Relaxed structures: FePtNi2

Films of FePtNi2 with (100) faces were cut to different thicknesses. Each has the bulk's composition, and bare surfaces. Indices refer to the conventional cell of the ordered crystal (I4/mmm). On the tetragonal axes of the simpler crystal in which Fe and Pt aren't told apart, (100) is of the type {110}. The in-plane lattice was held at the bulk's, and all atoms relaxed.

The (100) surface of FePtNi2 (I4/mmm), 3.6 Å film, spin-polarized, relaxed in PBEsol:
8
Lattice="7.2188 0 0 0 3.6387 0 0 0 14.8193" pbc="T T F"
Pt 0 1.819 6.5
Ni 1.794 0 6.613
Ni 5.425 0 6.613
Fe 3.609 1.819 6.605
Fe 0 0 8.215
Ni 1.815 1.819 8.206
Ni 5.403 1.819 8.206
Pt 3.609 0 8.319

The (100) surface of FePtNi2 (I4/mmm), 5.5 Å film, spin-polarized, relaxed in PBEsol:
12
Lattice="7.2188 0 0 0 3.6387 0 0 0 16.6387" pbc="T T F"
Pt 0 1.819 6.508
Fe 3.609 1.819 6.531
Ni 1.79 0 6.62
Ni 5.429 0 6.62
Fe 0 0 8.319
Pt 3.609 0 8.319
Ni 1.834 1.819 8.319
Ni 5.385 1.819 8.319
Ni 1.79 0 10.019
Ni 5.429 0 10.019
Pt 0 1.819 10.131
Fe 3.609 1.819 10.107

The (100) surface of FePtNi2 (I4/mmm), 7.3 Å film, spin-polarized, relaxed in PBEsol:
16
Lattice="7.2188 0 0 0 3.6387 0 0 0 18.458" pbc="T T F"
Pt 0 1.819 6.492
Ni 1.796 0 6.617
Ni 5.423 0 6.617
Fe 3.609 1.819 6.562
Fe 0 0 8.269
Pt 3.609 0 8.311
Ni 1.816 1.819 8.317
Ni 5.402 1.819 8.317
Ni 1.793 0 10.141
Ni 5.426 0 10.141
Pt 0 1.819 10.147
Fe 3.609 1.819 10.189
Ni 1.813 1.819 11.841
Ni 5.405 1.819 11.841
Fe 0 0 11.896
Pt 3.609 0 11.966
